Relaxed structures: CuFeS2

A uniaxial stress strained CuFeS2 along [001]. Positive strain is tensile. The atoms and the rest of the lattice relaxed, so that the only stress is the imposed one.

CuFeS2 (I-4), spin-polarized, relaxed in PBEsol (VASP):
{"group": "I-4", "cell": {"a": 5.154, "c": 10.186}, "sites": [["Cu", "2a", 0, 0, 0], ["Cu", "2c", 0, 0.5, 0.25], ["Fe", "2b", 0, 0, 0.5], ["Fe", "2d", 0, 0.5, 0.75], ["S", "8g", 0.2392, 0.7498, 0.6251]]}

CuFeS2 (I-4), +3% uniaxial strain along [001], spin-polarized, relaxed in PBEsol (VASP):
{"group": "I-42d", "cell": {"a": 5.088, "c": 10.493}, "sites": [["Cu", "4a", 0, 0, 0], ["Fe", "4b", 0, 0, 0.5], ["S", "8d", 0.2393, 0.75, 0.625]]}

CuFeS2 (I-4), +4.5% uniaxial strain along [001], spin-polarized, relaxed in PBEsol (VASP):
{"group": "I-42d", "cell": {"a": 5.056, "c": 10.646}, "sites": [["Cu", "4a", 0, 0, 0], ["Fe", "4b", 0, 0, 0.5], ["S", "8d", 0.2391, 0.75, 0.625]]}

CuFeS2 (I-4), +4.5% uniaxial strain along [001], other dimensions held, spin-polarized, relaxed in PBEsol (VASP):
{"group": "I-42d", "cell": {"a": 5.154, "c": 10.646}, "sites": [["Cu", "4a", 0, 0, 0], ["Fe", "4b", 0, 0, 0.5], ["S", "8d", 0.2393, 0.75, 0.625]]}
